Relaxed structures from a DFT study of interstitial Mo in La2O3 (P-3m1)

They can include metastable forms and reference structures, such as a clean host or a free molecule. Learned potentials proposed many of the starting structures, and made any amorphous part.

A periodic cell (La24MoO36, charge +2), relaxed in HSE06:
61
Lattice="7.8705 0 -6.1266 -3.9353 6.8161 -6.1266 3.9353 6.8161 6.1266" pbc="T T T"
O 6.123 5.816 -8.476
O 3.933 9.091 -8.321
O 1.957 5.706 -8.186
La 4.049 4.565 -7.721
La 2.009 8.001 -7.683
La 5.839 7.995 -7.553
O 5.89 3.489 -6.228
O 4.02 6.795 -6.178
O 5.972 10.204 -6.226
O 7.813 0.03 -6.113
O 7.869 6.824 -6.051
O -0.001 6.821 -5.634
La -2.12 5.615 -4.872
La 2.103 5.592 -4.871
La 0.014 9.258 -4.871
La 7.943 2.235 -4.584
La 3.931 2.253 -4.614
La 5.944 5.683 -4.594
La 3.861 9.053 -4.585
La 7.846 9.058 -4.592
La 5.883 12.515 -4.615
O 5.911 1.156 -3.95
O 7.881 4.515 -3.958
O -0.009 4.678 -4.019
O -1.854 7.9 -4.019
O 1.86 7.888 -4.018
O 5.866 7.964 -3.957
O 3.963 4.507 -3.94
O 3.944 11.35 -3.949
O 7.82 11.361 -3.94
Mo 0 6.822 -3.378
O 1.744 5.814 -2.35
O 0.001 8.837 -2.347
O 0.003 2.28 -2.193
O 5.896 5.688 -2.17
O 9.838 5.681 -2.171
O 3.931 9.096 -2.194
O 7.874 9.099 -2.169
O 3.924 2.259 -2.059
O 1.989 12.502 -2.058
La 1.909 1.155 -1.557
La 3.864 4.643 -1.594
La -0.046 11.263 -1.594
La 3.951 11.309 -1.557
La 7.858 4.557 -1.517
La 9.837 7.945 -1.517
La 5.913 7.965 -1.517
La -0.002 4.479 -1.426
La 2.031 7.992 -1.424
O 1.948 3.503 -0.051
O 3.877 6.774 -0.102
O 1.899 10.168 -0.05
O 5.952 3.452 0.016
O 7.869 6.821 0.045
O 5.904 10.168 0.016
La 1.948 5.724 1.532
La 5.926 5.694 1.515
La 3.936 9.178 1.543
O 3.955 4.594 2.188
O 1.991 7.985 2.169
O 5.884 7.958 2.178

A periodic cell (La24MoO36, charge +1, net moment 1 μB), relaxed in HSE06:
61
Lattice="7.8705 0 -6.1266 -3.9353 6.8161 -6.1266 3.9353 6.8161 6.1266" pbc="T T T"
O 2.018 5.667 -8.334
O 6.065 5.775 -8.34
O 3.928 9.077 -8.323
La 4.04 4.58 -7.721
La 1.923 7.95 -7.713
La 5.811 8.004 -7.492
O -0.001 6.823 -6.384
O 5.894 3.43 -6.188
O 5.92 10.229 -6.188
O 7.877 0.024 -6.104
O 1.948 3.412 -6.104
O 3.936 6.82 -6.147
O 1.979 10.216 -6.104
O 7.87 6.819 -5.913
La -2.057 5.632 -4.804
La 2.058 5.637 -4.804
La -0.004 9.197 -4.805
La 3.949 2.285 -4.65
La 5.901 12.485 -4.651
La 7.948 2.2 -4.574
La 5.947 5.694 -4.581
La 3.829 9.066 -4.574
La 7.854 9.05 -4.582
O 5.908 1.138 -3.997
O 7.878 4.495 -3.959
O 3.942 4.565 -3.97
O 0.003 4.737 -3.96
O -1.808 7.861 -3.957
O 1.803 7.868 -3.958
O 5.851 7.978 -3.96
O 3.928 11.363 -3.995
O 7.88 11.351 -3.972
Mo -0.001 6.822 -3.084
O 0.016 2.281 -2.198
O 3.926 2.333 -2.206
O 5.894 5.69 -2.169
O 9.839 5.678 -2.169
O 1.808 5.783 -2.214
O -0.005 8.908 -2.211
O 3.922 9.109 -2.197
O 7.877 9.099 -2.17
O 1.923 12.468 -2.205
La 1.995 1.108 -1.585
La 3.855 4.627 -1.593
La -0.027 11.259 -1.594
La 3.95 11.409 -1.584
La 7.853 4.542 -1.518
La 9.852 7.948 -1.518
La 5.904 7.977 -1.518
La 0.004 4.449 -1.364
La 2.054 8.012 -1.365
O 3.926 6.809 -0.063
O 1.965 3.415 -0.02
O 7.868 6.822 -0.018
O 1.964 10.228 -0.019
La 1.937 5.72 1.546
La 5.888 5.694 1.477
La 3.962 9.2 1.553
O 5.902 7.964 2.131
O 3.916 4.547 2.156
O 2.01 7.991 2.166

A periodic cell (La24MoO36), relaxed in HSE06:
61
Lattice="7.8705 0 -6.1266 -3.9353 6.8161 -6.1266 3.9353 6.8161 6.1266" pbc="T T T"
Mo 3.936 6.818 -9.196
O 2.1 5.756 -8.328
O 5.773 5.76 -8.328
O 3.934 8.94 -8.327
La 3.939 4.496 -7.475
La 1.924 7.976 -7.475
La 5.947 7.982 -7.475
O 5.905 3.412 -6.127
O 0.001 6.818 -6.127
O 5.904 10.226 -6.128
O 3.936 6.816 -5.781
La 7.868 2.323 -4.78
La -1.923 5.66 -4.779
La 5.862 12.47 -4.78
La 4.022 2.205 -4.562
La -0.101 9.05 -4.561
La 7.888 9.197 -4.561
La 2.006 5.692 -4.548
La 5.875 5.71 -4.548
La 3.924 9.051 -4.548
O 7.857 4.528 -3.957
O -0.008 4.567 -3.957
O 3.96 11.358 -3.958
O 6.031 1.061 -3.93
O 3.941 4.483 -3.923
O -2.096 7.882 -3.93
O 1.912 7.979 -3.922
O 5.954 7.989 -3.923
O 7.873 11.508 -3.93
O -0.005 2.337 -2.208
O 3.944 2.252 -2.174
O 9.788 5.646 -2.207
O -0.022 9.095 -2.173
O 7.887 9.108 -2.172
O 2.026 12.473 -2.207
O 1.962 5.684 -2.143
O 5.905 5.675 -2.143
O 3.94 9.095 -2.144
La 1.929 1.128 -1.584
La 7.853 4.436 -1.569
La -0.087 4.617 -1.569
La 9.868 7.925 -1.584
La 0.013 11.401 -1.583
La 4.042 11.402 -1.57
La 3.922 4.523 -1.49
La 1.956 7.976 -1.489
La 5.928 7.954 -1.49
O 1.998 3.388 0.024
O 5.938 3.425 -0.027
O -0.002 6.781 -0.029
O 3.936 6.819 -0.002
O 7.873 6.85 0.024
O 1.934 10.211 0.023
O 5.871 10.247 -0.029
La 1.943 5.682 1.487
La 5.915 5.659 1.486
La 3.951 9.111 1.486
O 3.931 4.541 2.139
O 1.966 7.959 2.139
O 5.912 7.952 2.139
O 3.936 6.819 5.777

A periodic cell (La24MoO36, charge +6), relaxed in DD-RSH-CAM:
61
Lattice="7.8705 0 -6.1266 -3.9353 6.8161 -6.1266 3.9353 6.8161 6.1266" pbc="T T T"
O 2.094 5.597 -8.334
O 4.11 8.973 -8.295
O 6.47 6.074 -8.205
La 4.16 4.607 -7.862
La 1.95 7.932 -7.834
La 5.75 8.057 -6.992
O -0.005 6.789 -6.681
O 5.803 3.547 -6.217
O 3.888 6.833 -6.168
O 6.072 10.274 -6.225
O 2.094 10.124 -6.101
O 7.864 6.79 -5.656
La 0.014 9.278 -5.354
La -2.134 5.608 -5.288
La 2.089 5.573 -5.273
La 3.961 2.297 -4.686
La 5.918 12.466 -4.691
La 8.042 2.109 -4.459
La 5.944 5.679 -4.481
La 7.862 9.068 -4.486
La 3.67 9.03 -4.447
O -1.36 7.648 -4.162
O 1.357 7.632 -4.153
O -0.027 5.24 -4.114
O 5.936 1.164 -4.026
O 7.857 4.392 -3.958
O 3.771 4.647 -4.024
O 5.76 8.038 -4.035
O 3.933 11.324 -4.041
O 8.045 11.449 -4.016
Mo -0.017 6.862 -3.108
O 0.012 2.459 -2.191
O 5.867 5.674 -2.156
O 9.876 5.662 -2.16
O 3.748 8.994 -2.165
O 7.871 9.132 -2.167
O 1.822 12.425 -2.208
O 3.935 2.443 -2.129
O 1.374 6.045 -2.087
O -0.001 8.412 -2.047
La -0.069 11.107 -1.751
La 1.984 1.102 -1.712
La 3.763 4.746 -1.748
La 3.936 11.396 -1.719
La 7.852 4.507 -1.503
La 9.872 7.945 -1.519
La 5.88 7.992 -1.513
La -0.028 4.385 -0.957
La 2.122 8.015 -0.88
O 3.908 6.682 -0.086
O 1.933 10.234 -0.052
O 0.053 0.172 0.027
O 1.933 3.457 -0.013
O 7.89 6.849 -0.03
O 5.745 10.191 0.02
La 5.863 5.68 1.434
La 1.93 5.684 1.644
La 4.01 9.304 1.658
O 3.925 4.336 2.083
O 2.099 8.026 2.092
O 5.883 7.977 2.096

A periodic cell (La24MoO36, charge +5, net moment 1 μB), relaxed in DD-RSH-CAM:
61
Lattice="7.8705 0 -6.1266 -3.9353 6.8161 -6.1266 3.9353 6.8161 6.1266" pbc="T T T"
O 2.082 5.603 -8.331
O 4.079 9.003 -8.284
O 6.477 6.071 -8.219
La 4.131 4.594 -7.828
La 1.942 7.937 -7.82
La 5.769 8.088 -7.039
O -0.016 6.78 -6.667
O 5.796 3.545 -6.244
O 3.9 6.825 -6.169
O 6.046 10.294 -6.205
O 2.092 10.122 -6.083
O 7.867 6.812 -5.665
La -0.016 9.283 -5.291
La 2.077 5.544 -5.239
La -2.084 5.631 -5.218
La 3.966 2.285 -4.674
La 5.929 12.47 -4.681
La 8.064 2.108 -4.459
La 5.945 5.679 -4.503
La 3.699 9.041 -4.483
La 7.862 9.073 -4.487
O -1.461 7.738 -4.168
O 0.01 5.094 -4.117
O 1.36 7.618 -4.146
O 5.943 1.162 -4.021
O 7.865 4.403 -3.967
O 3.795 4.624 -4.031
O 5.769 8.035 -4.027
O 3.938 11.325 -4.04
O 8.047 11.449 -3.986
Mo -0.007 6.856 -3.102
O 0.007 2.414 -2.183
O 5.859 5.675 -2.167
O 9.867 5.662 -2.167
O 3.746 8.996 -2.195
O 7.863 9.125 -2.164
O 1.839 12.423 -2.238
O 3.926 2.428 -2.143
O 1.473 5.963 -2.063
O -0.026 8.544 -2.044
La 1.982 1.086 -1.708
La 3.741 4.742 -1.741
La -0.056 11.118 -1.733
La 3.929 11.39 -1.712
La 7.845 4.53 -1.509
La 9.864 7.936 -1.515
La 5.867 7.987 -1.521
La -0.003 4.371 -1.009
La 2.081 8.009 -0.936
O 3.917 6.707 -0.097
O 0.035 0.136 0.029
O 1.937 3.454 -0.021
O 7.887 6.838 -0.031
O 1.949 10.242 -0.046
O 5.773 10.171 -0.002
La 5.869 5.688 1.429
La 1.932 5.704 1.632
La 3.996 9.313 1.646
O 3.924 4.382 2.082
O 2.083 8.033 2.117
O 5.888 7.981 2.094

A periodic cell (La24MoO36, charge +4, net moment 2 μB), relaxed in DD-RSH-CAM:
61
Lattice="7.8705 0 -6.1266 -3.9353 6.8161 -6.1266 3.9353 6.8161 6.1266" pbc="T T T"
O 1.468 5.947 -8.603
O 5.916 5.687 -8.301
O 3.869 9.074 -8.304
La 3.91 4.639 -7.727
La 5.889 7.955 -7.658
La 2.005 7.976 -7.472
O 3.793 6.712 -6.29
O 1.99 3.598 -6.219
O 5.872 3.515 -6.147
O 5.997 10.168 -6.139
O 7.854 6.815 -6.028
O -0.017 6.809 -5.95
La 3.934 2.546 -4.992
La 6.125 12.339 -5.004
La -1.923 5.669 -4.571
La 1.93 5.733 -4.571
La 5.933 5.697 -4.608
La -0.052 9.036 -4.575
La 7.848 9.036 -4.608
La 7.76 2.221 -4.547
La 3.928 9.196 -4.547
O 5.745 1.039 -4.191
O 3.914 11.535 -4.224
O 0.011 4.458 -3.963
O -2.065 7.967 -3.96
O 2.011 8.009 -3.962
O 7.855 4.501 -3.949
O 3.949 4.563 -3.917
O 5.848 7.964 -3.95
O 7.858 11.324 -3.917
O 3.917 1.726 -2.474
O 2.43 12.755 -2.477
O 0.018 2.227 -2.177
O 1.933 5.694 -2.173
O -0.018 9.059 -2.179
O 3.935 9.145 -2.181
O 5.914 5.69 -2.028
O 9.798 5.692 -2.034
O 7.851 9.053 -2.044
La 3.838 4.468 -1.605
La 7.863 4.483 -1.575
La 5.833 7.976 -1.578
La 9.865 7.983 -1.575
La 0.085 11.319 -1.609
La -0.018 4.534 -1.532
La 1.959 7.95 -1.53
La 1.899 1.158 -1.342
La 3.92 11.299 -1.321
O 2.094 3.339 -0.162
O 1.927 10.373 -0.16
O 5.694 3.33 -0.096
O 0.144 13.495 -0.093
O 3.824 6.762 -0.009
O 7.857 6.829 0.467
La 5.636 5.554 1.121
La 1.91 5.709 1.52
La 4.007 9.018 1.581
O 6.036 7.861 1.934
O 3.888 4.556 2.2
O 1.983 7.968 2.181
Mo 7.855 6.808 2.522

A periodic cell (La24MoO36, charge +3, net moment 3 μB), relaxed in DD-RSH-CAM:
61
Lattice="7.8705 0 -6.1266 -3.9353 6.8161 -6.1266 3.9353 6.8161 6.1266" pbc="T T T"
Mo 3.939 6.816 -9.192
O 2.279 5.856 -8.25
O 3.935 8.741 -8.264
O 5.597 5.866 -8.242
La 3.938 4.393 -7.298
La 1.845 8.03 -7.296
La 6.029 8.034 -7.292
O 5.905 3.409 -6.129
O 0.007 6.82 -6.126
O 5.903 10.227 -6.128
O 3.931 6.83 -5.796
La 7.87 2.426 -4.952
La -1.84 5.605 -4.972
La 5.778 12.419 -4.961
La 4.06 2.148 -4.497
La 2.021 5.693 -4.519
La 5.866 5.725 -4.521
La -0.171 9.045 -4.5
La 3.912 9.039 -4.517
La 7.921 9.254 -4.499
O 6.208 0.955 -4.008
O 7.848 4.489 -3.969
O -0.046 4.597 -3.97
O -2.274 7.773 -4.011
O 4.004 11.374 -3.964
O 7.879 11.713 -3.998
O 3.946 4.452 -3.945
O 1.879 7.99 -3.936
O 5.976 8.009 -3.94
O 3.981 2.224 -2.163
O -0.009 2.368 -2.191
O 9.766 5.626 -2.193
O -0.07 9.077 -2.166
O 7.894 9.149 -2.16
O 2.057 12.463 -2.184
O 1.947 5.676 -2.142
O 5.91 5.668 -2.147
O 3.941 9.108 -2.141
La 1.914 1.132 -1.61
La 7.822 4.385 -1.63
La -0.126 4.672 -1.633
La 9.877 7.91 -1.61
La 0.02 11.412 -1.612
La 4.11 11.406 -1.632
La 3.917 4.534 -1.492
La 5.919 7.944 -1.489
La 1.962 7.976 -1.489
O 5.961 3.404 -0.066
O -0.028 6.789 -0.062
O 5.883 10.275 -0.067
O 3.937 6.816 -0.002
O 1.989 3.358 0.063
O 7.9 6.845 0.057
O 1.91 10.226 0.062
La 1.951 5.691 1.486
La 5.91 5.661 1.487
La 3.955 9.101 1.486
O 3.933 4.529 2.139
O 1.96 7.967 2.142
O 5.924 7.958 2.14
O 3.935 6.811 5.792

A periodic cell (La24MoO36, charge +2), relaxed in DD-RSH-CAM:
61
Lattice="7.8705 0 -6.1266 -3.9353 6.8161 -6.1266 3.9353 6.8161 6.1266" pbc="T T T"
O 6.121 5.826 -8.471
O 3.933 9.095 -8.329
O 1.955 5.715 -8.191
La 4.045 4.569 -7.724
La 2.007 8.01 -7.694
La 5.846 8.012 -7.555
O 5.879 3.493 -6.23
O 4.018 6.801 -6.179
O 5.978 10.211 -6.227
O 7.814 0.031 -6.112
O 7.871 6.821 -6.053
O 2.021 10.265 -6.11
O -0.001 6.822 -5.625
La -2.114 5.622 -4.859
La 2.095 5.59 -4.861
La 0.017 9.253 -4.861
La 3.927 2.247 -4.604
La 7.943 2.239 -4.588
La 5.945 5.68 -4.589
La 3.863 9.051 -4.585
La 7.843 9.06 -4.591
La 5.879 12.524 -4.604
O 5.916 1.163 -3.952
O 7.884 4.515 -3.958
O -0.011 4.671 -4.003
O -1.858 7.906 -4.004
O 1.866 7.888 -4.005
O 5.865 7.962 -3.958
O 3.963 4.503 -3.936
O 3.945 11.345 -3.95
O 7.816 11.364 -3.936
Mo -0.001 6.822 -3.377
O 1.736 5.807 -2.346
O 0.01 8.834 -2.345
O -0.001 2.275 -2.201
O 5.898 5.679 -2.17
O 9.844 5.686 -2.168
O 3.937 9.095 -2.201
O 7.866 9.101 -2.17
O 3.916 2.252 -2.065
O 1.999 12.499 -2.064
La 1.902 1.151 -1.565
La 3.863 4.636 -1.597
La -0.04 11.261 -1.596
La 3.961 11.305 -1.565
La 7.866 4.56 -1.529
La 5.911 7.953 -1.529
La 9.83 7.951 -1.529
La -0.018 4.472 -1.43
La 2.042 7.984 -1.431
O 1.945 3.5 -0.052
O 3.875 6.763 -0.105
O 1.905 10.17 -0.051
O 7.869 6.821 0.039
O 5.903 10.165 0.015
La 1.951 5.724 1.539
La 5.932 5.694 1.52
La 3.933 9.177 1.541
O 3.96 4.597 2.192
O 1.989 7.987 2.168
O 5.877 7.958 2.176

A periodic cell (La24MoO36, charge +1, net moment 1 μB), relaxed in DD-RSH-CAM:
61
Lattice="7.8705 0 -6.1266 -3.9353 6.8161 -6.1266 3.9353 6.8161 6.1266" pbc="T T T"
O 2.016 5.667 -8.337
O 6.065 5.774 -8.339
O 3.929 9.076 -8.326
La 4.038 4.58 -7.724
La 1.922 7.949 -7.718
La 5.811 8.003 -7.501
O -0.001 6.823 -6.386
O 5.895 3.433 -6.191
O 5.922 10.226 -6.19
O 7.881 0.025 -6.102
O 1.945 3.415 -6.102
O 3.936 6.82 -6.147
O 1.978 10.213 -6.102
O 7.87 6.819 -5.911
La -2.057 5.632 -4.795
La 2.058 5.637 -4.795
La -0.004 9.196 -4.796
La 7.947 2.202 -4.57
La 3.949 2.286 -4.645
La 5.948 5.695 -4.576
La 7.855 9.049 -4.577
La 3.831 9.066 -4.57
La 5.901 12.486 -4.646
O 5.907 1.138 -3.996
O 7.878 4.497 -3.956
O 3.941 4.566 -3.968
O 0.003 4.737 -3.96
O -1.808 7.861 -3.958
O 1.803 7.868 -3.958
O 5.852 7.977 -3.958
O 3.929 11.363 -3.994
O 7.881 11.351 -3.969
Mo -0.001 6.822 -3.084
O 0.016 2.283 -2.2
O 3.926 2.331 -2.209
O 5.894 5.69 -2.171
O 9.839 5.678 -2.17
O 1.809 5.783 -2.213
O -0.005 8.908 -2.211
O 3.921 9.108 -2.199
O 7.877 9.1 -2.171
O 1.925 12.469 -2.208
La 1.997 1.108 -1.59
La 3.856 4.625 -1.597
La -0.026 11.261 -1.598
La 3.949 11.41 -1.589
La 7.853 4.542 -1.523
La 9.852 7.949 -1.523
La 5.903 7.977 -1.523
La 0.005 4.449 -1.374
La 2.053 8.013 -1.374
O 3.923 6.808 -0.065
O 1.965 3.415 -0.02
O 7.867 6.822 -0.018
O 1.964 10.228 -0.019
La 5.888 5.693 1.481
La 1.935 5.72 1.551
La 3.961 9.198 1.556
O 5.901 7.964 2.132
O 3.916 4.546 2.158
O 2.008 7.99 2.169

A periodic cell (La24MoO36), relaxed in DD-RSH-CAM:
61
Lattice="7.8705 0 -6.1266 -3.9353 6.8161 -6.1266 3.9353 6.8161 6.1266" pbc="T T T"
Mo 3.936 6.817 -9.198
O 2.098 5.755 -8.328
O 5.775 5.759 -8.328
O 3.934 8.942 -8.327
La 3.938 4.496 -7.482
La 1.924 7.977 -7.483
La 5.947 7.982 -7.483
O 5.905 3.412 -6.127
O 0.001 6.818 -6.127
O 5.904 10.227 -6.128
O 3.936 6.816 -5.779
La 7.868 2.323 -4.771
La -1.923 5.66 -4.771
La 5.862 12.47 -4.771
La 4.022 2.207 -4.558
La -0.099 9.05 -4.558
La 7.887 9.196 -4.557
La 2.006 5.693 -4.543
La 5.875 5.71 -4.543
La 3.925 9.05 -4.543
O 7.858 4.527 -3.954
O -0.008 4.567 -3.954
O 3.96 11.358 -3.955
O 6.029 1.063 -3.93
O 3.941 4.485 -3.92
O -2.093 7.883 -3.93
O 1.914 7.979 -3.92
O 5.953 7.988 -3.921
O 7.873 11.505 -3.93
O -0.005 2.336 -2.209
O 3.944 2.252 -2.177
O 9.789 5.647 -2.208
O -0.022 9.095 -2.176
O 7.886 9.107 -2.175
O 2.025 12.473 -2.209
O 1.962 5.682 -2.144
O 5.906 5.676 -2.145
O 3.939 9.096 -2.145
La 1.928 1.127 -1.589
La 7.854 4.437 -1.574
La -0.087 4.616 -1.573
La 9.87 7.925 -1.589
La 0.012 11.402 -1.588
La 4.041 11.402 -1.574
La 3.924 4.524 -1.494
La 1.955 7.975 -1.494
La 5.928 7.955 -1.494
O 1.999 3.386 0.024
O 5.941 3.426 -0.027
O -0.003 6.778 -0.029
O 3.936 6.819 -0.002
O 7.874 6.852 0.024
O 1.932 10.211 0.023
O 5.87 10.249 -0.029
La 1.944 5.682 1.491
La 5.915 5.66 1.491
La 3.949 9.111 1.491
O 3.932 4.54 2.141
O 1.966 7.959 2.141
O 5.911 7.953 2.14
O 3.936 6.818 5.775

A periodic cell (La24MoO36, charge +3, net moment 3 μB), relaxed in HSE06:
61
Lattice="7.8705 0 -6.1266 -3.9353 6.8161 -6.1266 3.9353 6.8161 6.1266" pbc="T T T"
O 5.89 5.675 -8.27
O 1.672 5.848 -8.265
O 3.874 9.072 -8.293
La 3.821 4.666 -7.75
La 5.899 7.967 -7.619
La 2.101 8.016 -7.292
O 3.912 6.765 -6.186
O 5.923 3.376 -6.074
O 1.966 10.219 -6.127
O 5.853 10.22 -6.071
O 0.014 6.816 -5.797
La 3.94 2.416 -4.966
La 6.031 12.413 -4.959
La 5.883 5.683 -4.636
La 7.884 9.097 -4.636
La 7.703 2.23 -4.505
La -1.908 5.679 -4.525
La 1.941 5.722 -4.519
La -0.02 9.043 -4.522
La 3.982 9.255 -4.509
O 5.605 0.962 -4.005
O 3.916 4.477 -3.964
O 7.869 4.526 -3.991
O 5.888 7.96 -3.993
O 7.833 11.406 -3.967
O 3.93 11.707 -4.006
O 0.018 4.447 -3.944
O -2.054 7.984 -3.95
O 2.042 8.01 -3.941
O 0.04 2.223 -2.163
O 5.828 5.618 -2.179
O 9.928 5.642 -2.185
O 3.958 9.153 -2.168
O 7.858 9.181 -2.188
O 3.937 1.923 -2.126
O 1.983 5.67 -2.137
O 0.002 9.107 -2.138
O 2.272 12.67 -2.119
La 3.884 4.371 -1.628
La 7.895 4.588 -1.607
La 5.935 7.91 -1.613
La 9.782 7.945 -1.605
La 0.174 11.404 -1.625
La -0.01 4.533 -1.494
La 1.989 7.949 -1.49
La 1.84 1.217 -1.166
La 3.934 11.211 -1.158
O 7.866 6.817 -0.333
O 2.018 3.412 -0.061
O 1.947 10.253 -0.057
O 0 6.813 0
O 5.906 10.22 -0.001
O 3.959 6.865 0.053
La 5.773 5.613 1.152
La 1.976 5.66 1.488
La 4.051 8.959 1.62
O 6.2 7.776 2.13
O 1.982 7.953 2.139
O 4.005 4.56 2.16
Mo 7.869 6.814 3.06
O 3.935 6.814 6.126

A periodic cell (La24MoO36, charge +3, net moment 3 μB), relaxed in DD-RSH-CAM:
61
Lattice="7.8705 0 -6.1266 -3.9353 6.8161 -6.1266 3.9353 6.8161 6.1266" pbc="T T T"
O 5.887 5.676 -8.271
O 1.666 5.855 -8.259
O 3.871 9.068 -8.294
La 3.819 4.666 -7.755
La 5.904 7.969 -7.622
La 2.097 8.019 -7.294
O 3.906 6.766 -6.191
O 5.919 3.367 -6.07
O 1.967 10.218 -6.126
O 5.847 10.226 -6.066
O 0.012 6.814 -5.782
La 3.935 2.417 -4.963
La 6.034 12.417 -4.957
La 5.886 5.683 -4.636
La 7.886 9.095 -4.638
La 7.703 2.225 -4.501
La -1.912 5.684 -4.519
La 1.94 5.722 -4.516
La -0.017 9.04 -4.518
La 3.981 9.257 -4.502
O 5.595 0.96 -4.01
O 3.918 4.475 -3.962
O 7.867 4.521 -3.989
O 5.888 7.961 -3.991
O 7.83 11.405 -3.965
O 3.933 11.716 -4.013
O 0.015 4.45 -3.938
O -2.052 7.987 -3.944
O 2.043 8.008 -3.935
O 0.045 2.224 -2.165
O 5.829 5.621 -2.186
O 9.926 5.642 -2.192
O 3.956 9.156 -2.168
O 7.859 9.178 -2.195
O 3.933 1.915 -2.121
O 1.983 5.667 -2.139
O 0.005 9.11 -2.14
O 2.279 12.671 -2.114
La 3.888 4.371 -1.63
La 7.894 4.589 -1.612
La 5.934 7.91 -1.614
La 9.785 7.944 -1.611
La 0.172 11.406 -1.629
La -0.014 4.535 -1.493
La 1.988 7.946 -1.493
La 1.838 1.213 -1.168
La 3.94 11.211 -1.163
O 7.867 6.818 -0.349
O 2.023 3.405 -0.065
O 1.952 10.262 -0.06
O 0 6.814 -0.001
O 5.906 10.221 -0.002
O 3.963 6.866 0.059
La 5.774 5.609 1.153
La 1.97 5.659 1.49
La 4.055 8.961 1.625
O 6.206 7.769 2.125
O 1.985 7.954 2.14
O 4.005 4.562 2.162
Mo 7.869 6.814 3.061
O 3.934 6.814 6.125

A periodic cell (La24MoO36, charge +1, atomic moments summing to 0.9 μB), relaxed in r2SCAN:
61
Lattice="7.8705 0 -6.1266 -3.9353 6.8161 -6.1266 3.9353 6.8161 6.1266" pbc="T T T"
Mo 3.936 6.81 -9.168
O 2.132 5.764 -8.296
O 5.745 5.771 -8.298
O 3.933 8.896 -8.295
La 3.939 4.431 -7.433
La 1.873 7.999 -7.436
La 5.997 8.003 -7.435
O 5.905 3.402 -6.104
O 0 6.813 -6.105
O 5.907 10.22 -6.106
O 3.937 6.811 -5.881
La 7.868 2.372 -4.777
La -1.873 5.625 -4.778
La 5.811 12.434 -4.776
La 2.011 5.681 -4.55
La 5.877 5.706 -4.551
La 3.919 9.04 -4.551
La 4.014 2.188 -4.539
La -0.108 9.052 -4.54
La 7.9 9.19 -4.538
O 6.061 1.033 -3.912
O 3.944 4.483 -3.926
O 7.856 4.537 -3.931
O 0.009 4.553 -3.934
O -2.129 7.857 -3.912
O 1.916 7.966 -3.926
O 5.949 7.98 -3.926
O 3.945 11.34 -3.933
O 7.875 11.54 -3.913
O -0.011 2.322 -2.163
O 3.927 2.254 -2.155
O 9.797 5.638 -2.161
O -0.007 9.097 -2.153
O 7.888 9.084 -2.152
O 2.022 12.473 -2.161
O 1.962 5.681 -2.13
O 5.904 5.665 -2.132
O 3.945 9.085 -2.133
La 1.925 1.127 -1.537
La 7.844 4.431 -1.546
La 3.92 4.534 -1.47
La -0.079 4.619 -1.547
La 5.917 7.934 -1.471
La 9.866 7.912 -1.534
La 1.973 7.964 -1.47
La 0.019 11.395 -1.536
La 4.045 11.382 -1.546
O 5.918 3.408 -0.017
O -0.001 6.793 -0.018
O 3.938 6.81 0.02
O 5.891 10.224 -0.017
O 1.978 3.392 0.054
O 7.872 6.821 0.057
O 1.955 10.213 0.053
La 1.955 5.684 1.513
La 5.9 5.657 1.513
La 3.952 9.088 1.512
O 3.929 4.532 2.171
O 5.911 7.942 2.17
O 1.967 7.954 2.171
O 3.936 6.813 5.925
